Orthorhombic ScRhSi3 from first principles

The starting structure is a calculated one from the Alexandria database (agm002186901).

The geometry is from r2SCAN (our DFT code, 500 eV cutoff) under symmetry constraints. Single-point runs followed with the hybrid HSE06 (our DFT code). Values from PBEsol (our DFT code) and the machine-learned potential PET-OMAD-S follow a separate relaxation.

Computing times, on virtual CPUs of a shared Intel Xeon server
Method | k-points | One run
r2SCAN (our DFT code) | 8×8×8 | 2.4 min on 2 CPUs
r2SCAN (VASP) | 8×8×8 | not given
PBEsol (our DFT code) | 8×8×8 | 91 s on 2 CPUs
r2SCAN+rVV10 (our DFT code) | 8×8×8 | 2.4 min on 1 CPU
HSE06 (our DFT code) | 8×8×8 | 1.8 min on 12 CPUs
HSE12s (our DFT code) | 8×8×8 | 1.9 min on 12 CPUs
PET-OMAD-S | n/a | under 1 s on 1 CPU
One run is the wall time to compute the 10-atom cell from scratch, at fixed geometry with those k-points, plus any analysis of its bands, orbitals and charges, which differs between methods.

HSE06 tends to make a metal's bands too wide and its moments too large, so a GGA is often nearer to measurement. The density of states is a broadened average over interpolated bands, and can be 20% or more from the value at the Fermi level itself.

The crystal is orthorhombic (Cmmm). Its primitive cell in POSCAR format:
ScRhSi3
1.0
0 0 -3.9075
-3.9281 0 0
-1.964 10.7591 0
Si Sc Rh
6 2 2
Direct
0 0.5541 0.8917
0 0.4459 0.1083
0.5 0.9456 0.1087
0.5 0.0544 0.8913
0.5 0.719 0.562
0.5 0.281 0.438
0 0.8282 0.3437
0 0.1718 0.6563
0.5 0.6125 0.7749
0.5 0.3875 0.2251

Property | r2SCAN | HSE06 | PBEsol | PET-OMAD-S
Formation energy (eV/atom) | −0.686 | n/a | −0.716 | −0.733
Volume per atom (Å³) | 16.51 | n/a | 16.23 | 16.17
Bulk modulus (GPa) | n/a | n/a | 132 | 126
Density of states at E_F (states/eV per atom) | 0.39 | 0.29 | 0.46 | n/a
Shear modulus (GPa) | n/a | n/a | 53 | 56
Debye temperature from elasticity (K) | n/a | n/a | 440 | 452
Highest phonon at Γ (cm⁻¹) | n/a | n/a | 487 | 480

It has no band gap in r2SCAN, and the states at the Fermi level are mainly Sc d and Si p. It has none in HSE06 or HSE12s either.

At 0 K, PBEsol finds no imaginary vibration at the zone centre, though PET-OMAD-S finds it unstable, with imaginary vibration in a supercell of 40 atoms (down to 106i cm⁻¹).